Computed properties of Cd2Pb3O8 (C2/m)

Cd2Pb3O8 was built from Ca2Sn3O8 (C2/m) by replacing Ca by Cd, then replacing Sn by Pb.

We optimised the atoms and lattice with plane-wave r2SCAN in VASP, keeping the symmetry. We then ran the hybrid HSE06 (VASP) on the result. For comparison we relaxed it with PBEsol (VASP).

Computing times, on virtual CPUs of a shared Intel Xeon server
Method | k-points | One run
r2SCAN (VASP) | 6×6×6 | not given
r2SCAN (GPAW) | 6×6×6 | 15 min on 8 CPUs
PBEsol (VASP) | 6×6×6 | not given
TPSS (VASP) | 6×6×6 | not given
SCAN+rVV10 (VASP) | 6×6×6 | not given
PBE0 (VASP) | 3×3×3 | not given
HSE06 (VASP) | 3×3×3 | not given
One run is the wall time to compute the 13-atom cell from scratch, at fixed geometry with those k-points, plus any analysis of its bands, orbitals and charges, which differs between methods. Semilocal runs correct the energies, forces and stresses of PBE0 (VASP) and HSE06 (VASP) for a coarse k-mesh, and a single run's time leaves them out.

Spin-orbit coupling is left out of the properties listed below, though the crystal holds Pb. The HSE06 k-mesh is coarse, which can put its gap about 0.05 eV off.

The crystal is monoclinic (C2/m). Its primitive cell in extended XYZ format, in Å:
13
Lattice="5.4337 -3.2844 0.2344 5.4337 3.2844 0.2344 -1.6022 0 5.4618" pbc="T T T"
O 0.523 0 2.12
O 8.742 0 3.811
O 3.31 0 3.509
O 5.956 0 2.422
O 5.34 -1.817 5.057
O 3.925 1.817 0.874
O 3.925 -1.817 0.874
O 5.34 1.817 5.057
Cd 1.748 0 5.06
Cd 7.518 0 0.871
Pb 0 0 0
Pb 4.633 -1.597 2.965
Pb 4.633 1.597 2.965

Cd has 5 O at 2.20 to 2.37 Å; Pb has 6 O at 2.14 to 2.23 Å.

Property | Method and value
Band gap (eV) | r2SCAN gives 0.50, HSE06 gives 1.43, PBEsol gives 0.09
Formation energy (eV/atom) | r2SCAN gives −1.066, PBEsol gives −0.970
Volume per atom (Å³) | r2SCAN gives 15.19, PBEsol gives 15.11
Harmonic-mean electron mass (m_e) | r2SCAN gives 0.179

In r2SCAN the gap is direct; the valence edge is mainly O p; the conduction edge is mainly O p, Pb s and O s. PBE0 typically makes a semiconductor's gap 0.5 eV too wide. The hybrid PBE0 in the program VASP disagrees on the band gap, giving 2.10 eV.

At 0 K, the machine-learned potential PET-OMat-S finds no imaginary vibration at the zone centre.